Ta2RuIrO8 (Cmmm)

Ta2RuIrO8 was modelled from Nb2RuIrO8 (Cmmm; itself made from IrO2 by substitution) by replacing Nb by Ta.

How was it computed?
VASP relaxed the cell in PBE, with PBE PAW potentials (O, Ru_pv, Ta_pv, Ir), a 520 eV cutoff, Gaussian smearing of 0.1 eV. That geometry also served for LAK (VASP). A copy was also relaxed with the machine-learned potential SevenNet-0.

Computing times, on virtual CPUs of a shared server
Method | k-points | One run
PBE (VASP) | 7×7×5 | 5.5 min on 2 CPUs
LAK (VASP) | 7×7×5 | 3.2 min on 8 CPUs
SevenNet-0 | n/a | under 1 s on 1 CPU
One run is the wall time to compute the 12-atom cell from scratch, at fixed geometry with those k-points, plus any analysis of its bands, orbitals and charges, which differs between methods.

The density of states is a broadened average over interpolated bands, and can be 20% or more from the value at the Fermi level itself. PBE often misses the gap of magnetic compounds like this one. The spins were started parallel, and another order may lie lower.

What does the calculation predict?
Formation energy (eV/atom): PBE gives −1.850
Spin moment per atom (μB): PBE gives 0.07, LAK gives 0.09
Volume per atom (Å³): PBE gives 11.53, SevenNet-0 gives 11.48
Bulk modulus (GPa): SevenNet-0 gives 226
Density of states within 0.4 eV of E_F (states/eV per atom): PBE gives 0.42, LAK gives 0.18

It has no band gap in PBE.

What is known of its stability?
At 0 K, SevenNet-0 finds a vibration that is very soft or unstable.

Where are the atoms?
data_Ta2RuIrO8
_symmetry_space_group_name_H-M 'Cmmm'
_symmetry_Int_Tables_number 65
_cell_length_a 6.579
_cell_length_b 6.671
_cell_length_c 6.305
_cell_angle_alpha 90
_cell_angle_beta 90
_cell_angle_gamma 90
loop_
_atom_site_label
_atom_site_fract_x
_atom_site_fract_y
_atom_site_fract_z
O1 0.3035 0 0.2508
O2 0 0.1919 0
O3 0 0.1922 0.5
Ta1 0 0 0.2511
Ru1 0 0.5 0.5
Ir1 0 0.5 0